Relaxed structures: Ta2Ru

In Ta2Ru, one Ru atom in 12 was replaced by Os, Pt or Au. All runs used one cell of 36 atoms, in which the atoms and the lattice relaxed.

Ta2Ru (P-3m1), relaxed in BEEF-vdW (VASP):
{"group": "P-3m1", "cell": {"a": 4.557, "c": 5.559}, "sites": [["Ru", "2d", "1/3", "2/3", 0.3387], ["Ta", "1a", 0, 0, 0], ["Ta", "1b", 0, 0, 0.5], ["Ta", "2d", "1/3", "2/3", 0.8323]]}

Os substituting for Ru in Ta2Ru (P-3m1), 1 in 12, relaxed in r2SCAN (our DFT code):
{"group": "P31m", "cell": {"a": 7.839, "c": 11.037}, "sites": [["Os", "1a", 0, 0, 0.3312], ["Ru", "1a", 0, 0, 0.8304], ["Ru", "2b", "1/3", "2/3", 0.3305], ["Ru", "2b", "1/3", "2/3", 0.8304], ["Ru", "3c", 0, 0.6666, 0.1693], ["Ru", "3c", 0, 0.6666, 0.6696], ["Ta", "1a", 0, 0, 0.0835], ["Ta", "1a", 0, 0, 0.5838], ["Ta", "2b", "1/3", "2/3", 0.0839], ["Ta", "2b", "1/3", "2/3", 0.584], ["Ta", "3c", 0, 0.3333, 0.75], ["Ta", "3c", 0, 0.3334, 0.25], ["Ta", "3c", 0, 0.3334, 0.5001], ["Ta", "3c", 0, 0.3335, 0.9999], ["Ta", "3c", 0, 0.6667, 0.916], ["Ta", "3c", 0, 0.667, 0.4161]]}

Os substituting for Ru in Ta2Ru (P-3m1), 1 in 12, relaxed in PBEsol (our DFT code):
{"group": "P31m", "cell": {"a": 7.798, "c": 10.976}, "sites": [["Os", "1a", 0, 0, 0.6685], ["Ru", "1a", 0, 0, 0.1693], ["Ru", "2b", "1/3", "2/3", 0.1692], ["Ru", "2b", "1/3", "2/3", 0.6691], ["Ru", "3c", 0, 0.3334, 0.3308], ["Ru", "3c", 0, 0.3335, 0.8311], ["Ta", "1a", 0, 0, 0.4162], ["Ta", "1a", 0, 0, 0.9165], ["Ta", "2b", "1/3", "2/3", 0.4159], ["Ta", "2b", "1/3", "2/3", 0.9161], ["Ta", "3c", 0, 0.3331, 0.5839], ["Ta", "3c", 0, 0.3333, 0.084], ["Ta", "3c", 0, 0.6665, 0.0001], ["Ta", "3c", 0, 0.6665, 0.75], ["Ta", "3c", 0, 0.6666, 0.4999], ["Ta", "3c", 0, 0.6667, 0.25]]}

Os substituting for Ru in Ta2Ru (P-3m1), 1 in 12, relaxed in BEEF-vdW (VASP):
{"group": "P31m", "cell": {"a": 7.894, "c": 11.119}, "sites": [["Os", "1a", 0, 0, 0.3314], ["Ru", "1a", 0, 0, 0.8305], ["Ru", "2b", "1/3", "2/3", 0.3307], ["Ru", "2b", "1/3", "2/3", 0.8306], ["Ru", "3c", 0, 0.6666, 0.1692], ["Ru", "3c", 0, 0.6666, 0.6694], ["Ta", "1a", 0, 0, 0.0836], ["Ta", "1a", 0, 0, 0.5836], ["Ta", "2b", "1/3", "2/3", 0.0839], ["Ta", "2b", "1/3", "2/3", 0.584], ["Ta", "3c", 0, 0.3332, 0.2501], ["Ta", "3c", 0, 0.3333, 0.75], ["Ta", "3c", 0, 0.3334, 0.5001], ["Ta", "3c", 0, 0.3335, 0.9999], ["Ta", "3c", 0, 0.6668, 0.9161], ["Ta", "3c", 0, 0.6671, 0.4161]]}

Os substituting for Ru in Ta2Ru (P-3m1), 1 in 12, relaxed in HSE06 (our DFT code):
{"group": "P31m", "cell": {"a": 7.828, "c": 11.017}, "sites": [["Os", "1a", 0, 0, 0.3308], ["Ru", "1a", 0, 0, 0.8299], ["Ru", "2b", "1/3", "2/3", 0.3299], ["Ru", "2b", "1/3", "2/3", 0.8299], ["Ru", "3c", 0, 0.6667, 0.1699], ["Ru", "3c", 0, 0.6667, 0.6702], ["Ta", "1a", 0, 0, 0.0835], ["Ta", "1a", 0, 0, 0.5839], ["Ta", "2b", "1/3", "2/3", 0.084], ["Ta", "2b", "1/3", "2/3", 0.5841], ["Ta", "3c", 0, 0.3333, 0.75], ["Ta", "3c", 0, 0.3334, 0.5002], ["Ta", "3c", 0, 0.3335, 0.9999], ["Ta", "3c", 0, 0.3335, 0.25], ["Ta", "3c", 0, 0.6668, 0.9159], ["Ta", "3c", 0, 0.667, 0.4161]]}

Pt substituting for Ru in Ta2Ru (P-3m1), 1 in 12, relaxed in r2SCAN (our DFT code):
{"group": "P31m", "cell": {"a": 7.843, "c": 11.056}, "sites": [["Pt", "1a", 0, 0, 0.3321], ["Ru", "1a", 0, 0, 0.8305], ["Ru", "2b", "1/3", "2/3", 0.3298], ["Ru", "2b", "1/3", "2/3", 0.8305], ["Ru", "3c", 0, 0.6659, 0.6698], ["Ru", "3c", 0, 0.6679, 0.1698], ["Ta", "1a", 0, 0, 0.0807], ["Ta", "1a", 0, 0, 0.5881], ["Ta", "2b", "1/3", "2/3", 0.0834], ["Ta", "2b", "1/3", "2/3", 0.5842], ["Ta", "3c", 0, 0.3311, 0.4995], ["Ta", "3c", 0, 0.3336, 0.0002], ["Ta", "3c", 0, 0.3337, 0.7501], ["Ta", "3c", 0, 0.3373, 0.2488], ["Ta", "3c", 0, 0.6613, 0.4173], ["Ta", "3c", 0, 0.6663, 0.9155]]}

Pt substituting for Ru in Ta2Ru (P-3m1), 1 in 12, relaxed in PBEsol (our DFT code):
{"group": "P31m", "cell": {"a": 7.798, "c": 11.001}, "sites": [["Pt", "1a", 0, 0, 0.3328], ["Ru", "1a", 0, 0, 0.8309], ["Ru", "2b", "1/3", "2/3", 0.33], ["Ru", "2b", "1/3", "2/3", 0.8307], ["Ru", "3c", 0, 0.6659, 0.6698], ["Ru", "3c", 0, 0.6676, 0.1693], ["Ta", "1a", 0, 0, 0.081], ["Ta", "1a", 0, 0, 0.588], ["Ta", "2b", "1/3", "2/3", 0.0833], ["Ta", "2b", "1/3", "2/3", 0.5839], ["Ta", "3c", 0, 0.3311, 0.4996], ["Ta", "3c", 0, 0.3335, 0.0001], ["Ta", "3c", 0, 0.3337, 0.75], ["Ta", "3c", 0, 0.337, 0.2489], ["Ta", "3c", 0, 0.6614, 0.4173], ["Ta", "3c", 0, 0.6663, 0.9156]]}

Pt substituting for Ru in Ta2Ru (P-3m1), 1 in 12, relaxed in BEEF-vdW (VASP):
{"group": "P31m", "cell": {"a": 7.899, "c": 11.139}, "sites": [["Pt", "1a", 0, 0, 0.333], ["Ru", "1a", 0, 0, 0.8309], ["Ru", "2b", "1/3", "2/3", 0.3298], ["Ru", "2b", "1/3", "2/3", 0.8306], ["Ru", "3c", 0, 0.3326, 0.1693], ["Ru", "3c", 0, 0.3341, 0.6698], ["Ta", "1a", 0, 0, 0.0811], ["Ta", "1a", 0, 0, 0.588], ["Ta", "2b", "1/3", "2/3", 0.0833], ["Ta", "2b", "1/3", "2/3", 0.5838], ["Ta", "3c", 0, 0.3337, 0.9156], ["Ta", "3c", 0, 0.3387, 0.4174], ["Ta", "3c", 0, 0.6631, 0.2488], ["Ta", "3c", 0, 0.6664, 0.75], ["Ta", "3c", 0, 0.6665, 0], ["Ta", "3c", 0, 0.6688, 0.4996]]}

Pt substituting for Ru in Ta2Ru (P-3m1), 1 in 12, relaxed in HSE06 (our DFT code):
{"group": "P31m", "cell": {"a": 7.831, "c": 11.042}, "sites": [["Pt", "1a", 0, 0, 0.3302], ["Ru", "1a", 0, 0, 0.8299], ["Ru", "2b", "1/3", "2/3", 0.3295], ["Ru", "2b", "1/3", "2/3", 0.8299], ["Ru", "3c", 0, 0.6659, 0.6701], ["Ru", "3c", 0, 0.6683, 0.1709], ["Ta", "1a", 0, 0, 0.0796], ["Ta", "1a", 0, 0, 0.589], ["Ta", "2b", "1/3", "2/3", 0.0834], ["Ta", "2b", "1/3", "2/3", 0.5846], ["Ta", "3c", 0, 0.331, 0.4993], ["Ta", "3c", 0, 0.3336, 0.0003], ["Ta", "3c", 0, 0.334, 0.7502], ["Ta", "3c", 0, 0.3385, 0.2486], ["Ta", "3c", 0, 0.6606, 0.4174], ["Ta", "3c", 0, 0.6661, 0.9153]]}

Au substituting for Ru in Ta2Ru (P-3m1), 1 in 12, relaxed in r2SCAN (our DFT code):
{"group": "P31m", "cell": {"a": 7.856, "c": 11.066}, "sites": [["Au", "1a", 0, 0, 0.6553], ["Ru", "1a", 0, 0, 0.1683], ["Ru", "2b", "1/3", "2/3", 0.1696], ["Ru", "2b", "1/3", "2/3", 0.6713], ["Ru", "3c", 0, 0.6644, 0.3296], ["Ru", "3c", 0, 0.6651, 0.8326], ["Ta", "1a", 0, 0, 0.4075], ["Ta", "1a", 0, 0, 0.9168], ["Ta", "2b", "1/3", "2/3", 0.4164], ["Ta", "2b", "1/3", "2/3", 0.9177], ["Ta", "3c", 0, 0.3301, 0.5], ["Ta", "3c", 0, 0.3332, 0.0008], ["Ta", "3c", 0, 0.334, 0.2497], ["Ta", "3c", 0, 0.3342, 0.7523], ["Ta", "3c", 0, 0.6582, 0.5842], ["Ta", "3c", 0, 0.6663, 0.0848]]}

Au substituting for Ru in Ta2Ru (P-3m1), 1 in 12, relaxed in PBEsol (our DFT code):
{"group": "P31m", "cell": {"a": 7.813, "c": 11.004}, "sites": [["Au", "1a", 0, 0, 0.3437], ["Ru", "1a", 0, 0, 0.8324], ["Ru", "2b", "1/3", "2/3", 0.3291], ["Ru", "2b", "1/3", "2/3", 0.8306], ["Ru", "3c", 0, 0.3353, 0.1671], ["Ru", "3c", 0, 0.3357, 0.6702], ["Ta", "1a", 0, 0, 0.0831], ["Ta", "1a", 0, 0, 0.5925], ["Ta", "2b", "1/3", "2/3", 0.0822], ["Ta", "2b", "1/3", "2/3", 0.5835], ["Ta", "3c", 0, 0.3338, 0.9152], ["Ta", "3c", 0, 0.3417, 0.4161], ["Ta", "3c", 0, 0.6653, 0.2478], ["Ta", "3c", 0, 0.6661, 0.7502], ["Ta", "3c", 0, 0.6669, 0.9993], ["Ta", "3c", 0, 0.6701, 0.4999]]}

Au substituting for Ru in Ta2Ru (P-3m1), 1 in 12, relaxed in BEEF-vdW (VASP):
{"group": "P31m", "cell": {"a": 7.914, "c": 11.146}, "sites": [["Au", "1a", 0, 0, 0.3427], ["Ru", "1a", 0, 0, 0.8322], ["Ru", "2b", "1/3", "2/3", 0.329], ["Ru", "2b", "1/3", "2/3", 0.8305], ["Ru", "3c", 0, 0.3351, 0.1673], ["Ru", "3c", 0, 0.3357, 0.6703], ["Ta", "1a", 0, 0, 0.0828], ["Ta", "1a", 0, 0, 0.5922], ["Ta", "2b", "1/3", "2/3", 0.0821], ["Ta", "2b", "1/3", "2/3", 0.5835], ["Ta", "3c", 0, 0.3339, 0.9153], ["Ta", "3c", 0, 0.3414, 0.4164], ["Ta", "3c", 0, 0.6649, 0.2479], ["Ta", "3c", 0, 0.6663, 0.7502], ["Ta", "3c", 0, 0.6669, 0.9993], ["Ta", "3c", 0, 0.6699, 0.5]]}

Au substituting for Ru in Ta2Ru (P-3m1), 1 in 12, relaxed in HSE06 (our DFT code):
{"group": "P31m", "cell": {"a": 7.845, "c": 11.056}, "sites": [["Au", "1a", 0, 0, 0.3513], ["Ru", "1a", 0, 0, 0.8312], ["Ru", "2b", "1/3", "2/3", 0.3276], ["Ru", "2b", "1/3", "2/3", 0.8297], ["Ru", "3c", 0, 0.6643, 0.6711], ["Ru", "3c", 0, 0.6644, 0.1671], ["Ta", "1a", 0, 0, 0.0843], ["Ta", "1a", 0, 0, 0.5945], ["Ta", "2b", "1/3", "2/3", 0.0822], ["Ta", "2b", "1/3", "2/3", 0.5835], ["Ta", "3c", 0, 0.3303, 0.5002], ["Ta", "3c", 0, 0.3316, 0.2472], ["Ta", "3c", 0, 0.3331, 0.9988], ["Ta", "3c", 0, 0.3346, 0.7503], ["Ta", "3c", 0, 0.6573, 0.4142], ["Ta", "3c", 0, 0.6662, 0.9153]]}
